Computed properties of Cd4Pt4Si3Ge (Pm)

Cd4Pt4Si3Ge was derived from MgPtSi (Pnma) by replacing Mg by Cd, then replacing 25% of the Si by Ge in an ordered pattern.

Method
r2SCAN: meta-GGA DFT (VASP), gave the structure
PBEsol: plane-wave DFT (GPAW), relaxed for itself
PET-OMAD-S: machine-learned potential, relaxed for itself

Computing times, on virtual CPUs of a shared Intel Xeon server
Method | k-points | One run
r2SCAN (VASP) | 5×8×4 | not given
r2SCAN (GPAW) | 5×8×4 | 5.7 min on 8 CPUs
PBEsol (GPAW) | 5×8×4 | 2.4 min on 6 CPUs
r2SCAN+rVV10 (VASP) | 5×8×4 | not given
OFR2 (VASP) | 5×8×4 | not given
PET-OMAD-S | n/a | under 1 s on 1 CPU
One run is the wall time to compute the 12-atom cell from scratch, at fixed geometry with those k-points, plus any analysis of its bands, orbitals and charges, which differs between methods.

The density of states is a broadened average over interpolated bands, and can be 20% or more from the value at the Fermi level itself. The k-mesh alone can make changes of about 3% in the density of states, so its trend here is hardly resolved.

Structure
The crystal is monoclinic (Pm). Its primitive cell in POSCAR format:
Cd4Pt4Si3Ge
1.0
6.7128 0 0.0303
0 3.8588 0
0.0354 0 7.9598
Cd Ge Si Pt
4 1 3 4
Direct
0.4727 0.25 0.6555
0.5295 0.75 0.3437
0.0264 0.75 0.1578
0.9776 0.25 0.8465
0.8474 0.25 0.4381
0.1507 0.75 0.5587
0.6454 0.75 0.9387
0.3466 0.25 0.0581
0.6998 0.25 0.1236
0.2922 0.75 0.8663
0.7947 0.75 0.6492
0.217 0.25 0.3638

Stability
At 0 K, PET-OMAD-S finds no imaginary vibration in a supercell of 48 atoms.

Properties
Property | Method and value
Formation energy (eV/atom) | r2SCAN gives −0.383, PBEsol gives −0.394, PET-OMAD-S gives −0.411
Volume per atom (Å³) | r2SCAN gives 17.18, PBEsol gives 16.77, PET-OMAD-S gives 16.71
Bulk modulus (GPa) | PET-OMAD-S gives 132
Density of states within 0.4 eV of E_F (states/eV per atom) | r2SCAN gives 0.30, PBEsol gives 0.31

It has no band gap in r2SCAN.